Crystal record: InAgAl2O4 (P-6m2)

InAgAl2O4 was derived from InCuGa2O4 (P-6m2; itself made from CuGaO2 by substitution) by replacing Ga by Al, then replacing Cu by Ag.

Method
The geometry is from PBEsol (VASP, 520 eV cutoff) under symmetry constraints. Values from the machine-learned potential MACE-MPA-0+D3(BJ) and r2SCAN (VASP) follow a separate relaxation.

Computing times, on virtual CPUs of a shared Intel Xeon server
Method | k-points | One run
PBEsol (VASP) | 9×9×2 | 40 s on 1 CPU
r2SCAN (VASP) | 9×9×2 | 2.6 min on 2 CPUs
MACE-MPA-0+D3(BJ) | n/a | under 1 s on 1 CPU
One run is the wall time to compute the 8-atom cell from scratch, at fixed geometry with those k-points, plus any analysis of its bands, orbitals and charges, which differs between methods.

Properties
Band gap (eV): PBEsol gives 0.05, r2SCAN gives 0.06
Formation energy (eV/atom): PBEsol gives −2.158, MACE-MPA-0+D3(BJ) gives −2.216, r2SCAN gives −2.334
Volume per atom (Å³): PBEsol gives 11.35, MACE-MPA-0+D3(BJ) gives 11.72, r2SCAN gives 11.36
Bulk modulus (GPa): PBEsol gives 162, MACE-MPA-0+D3(BJ) gives 156
Shear modulus (GPa): PBEsol gives 73, MACE-MPA-0+D3(BJ) gives 74
Highest TO phonon at Γ (cm⁻¹): PBEsol gives 768, MACE-MPA-0+D3(BJ) gives 660

The PBEsol gap is so narrow that the bands may be crossed or inverted.

Stability
At 0 K, PBEsol finds no imaginary vibration at the zone centre.

Structure
The crystal is hexagonal (P-6m2). Its primitive cell in extended XYZ format, in Å:
8
Lattice="1.4462 0 2.5049 1.4462 0 -2.5049 0 12.5308 0" pbc="T T T"
O 1.446 2.089 -0.835
O 1.446 8.523 0.835
O 1.446 10.442 -0.835
O 1.446 4.008 0.835
Ag 1.446 0 -0.835
Al 0 9.491 0
Al 0 3.04 0
In 1.446 6.265 0.835

Al has 6 O at 1.92 to 1.93 Å.